Computed properties of K2HgSiS3Se (Cm)

K2HgSiS3Se was built from Ag2HgSiS3Se (Cm) by replacing Ag by Li, then replacing Li by K.

Method
We optimised the atoms and lattice with plane-wave r2SCAN, keeping the symmetry. For comparison we relaxed it with the hybrid HSE06 and PBEsol.

Computing times, on virtual CPUs of a shared AMD EPYC server
Method | k-points | One run
r2SCAN | 6×6×5 | 2 min on 1 CPU
PBEsol | 6×6×5 | 75 s on 1 CPU
r2SCAN+D3(BJ)-ATM | 6×6×5 | 48 s on 1 CPU
RS-DDH | 3×3×3 | 60 s on 1 CPU
HSE06 | 3×3×3 | 76 s on 1 CPU
One run is the wall time to compute the 8-atom cell from scratch, at fixed geometry with those k-points, plus any analysis of its bands, orbitals and charges, which differs between methods. One run of RS-DDH leaves out the run for its permittivity. Semilocal runs correct the energies, forces and stresses of HSE06 for a coarse k-mesh, and a single run's time leaves them out.

The cell's proportions changed by 44% as it relaxed. Spin-orbit coupling is left out of the properties listed below, though the crystal holds Hg. The formation energy's elemental references include the S8 molecule. The HSE06 k-mesh is coarse, which can put its gap about 0.05 eV off.

Structure
data_K2HgSiS3Se
_symmetry_space_group_name_H-M 'Cm'
_symmetry_Int_Tables_number 8
_cell_length_a 7.869
_cell_length_b 7.892
_cell_length_c 7.138
_cell_angle_alpha 90
_cell_angle_beta 106.3
_cell_angle_gamma 90
loop_
_atom_site_label
_atom_site_fract_x
_atom_site_fract_y
_atom_site_fract_z
Si1 0.0411 0 0.4967
S1 0.2014 0 0.3005
S2 0.0836 0.2104 0.6916
Se1 0.759 0 0.2856
K1 0.4246 0.2366 0.0424
Hg1 0.5379 0 0.5213

Properties
Band gap (eV): r2SCAN gives 1.35, HSE06 gives 2.00, PBEsol gives 1.04
Formation energy (eV/atom): r2SCAN gives −0.943, HSE06 gives −0.883, PBEsol gives −0.811
Volume per atom (Å³): r2SCAN gives 26.59, HSE06 gives 26.83, PBEsol gives 25.97
Mean static permittivity: r2SCAN gives 10.4, PBEsol gives 10.5
Harmonic-mean electron mass (m_e): r2SCAN gives 0.257, HSE06 gives 0.256, PBEsol gives 0.239

In r2SCAN the gap is indirect; the valence edge is mainly S p and Se p.

Stability
At 0 K, r2SCAN finds no imaginary vibration at the zone centre, though PBEsol finds it unstable against strain.